Relaxed structures: WMoTe4

In WMoTe4, a fraction x of the Te atoms was replaced by S. Every composition used one cell of 6 atoms with 4 of these sites, and the atoms and the lattice relaxed.

WMoTe3S (P3m1), relaxed in rVV10:
{"group": "P3m1", "cell": {"a": 3.492, "c": 13.816}, "sites": [["Mo", "1b", "1/3", "2/3", 0.9926], ["S", "1b", "1/3", "2/3", 0.6238], ["Te", "1b", "1/3", "2/3", 0.3808], ["Te", "1c", "2/3", "1/3", 0.1273], ["Te", "1c", "2/3", "1/3", 0.8574], ["W", "1c", "2/3", "1/3", 0.5181]]}

WMoTe2S2 (P3m1), relaxed in rVV10:
{"group": "P3m1", "cell": {"a": 3.4, "c": 13.229}, "sites": [["Mo", "1b", "1/3", "2/3", 0.0117], ["S", "1b", "1/3", "2/3", 0.6235], ["S", "1c", "2/3", "1/3", 0.1238], ["Te", "1b", "1/3", "2/3", 0.3645], ["Te", "1c", "2/3", "1/3", 0.8657], ["W", "1c", "2/3", "1/3", 0.5108]]}

WMoTeS3 (P3m1), relaxed in rVV10:
{"group": "P3m1", "cell": {"a": 3.302, "c": 12.92}, "sites": [["Mo", "1c", "2/3", "1/3", 0.0196], ["S", "1a", 0, 0, 0.137], ["S", "1c", "2/3", "1/3", 0.3715], ["S", "1c", "2/3", "1/3", 0.6124], ["Te", "1a", 0, 0, 0.8673], ["W", "1a", 0, 0, 0.4921]]}
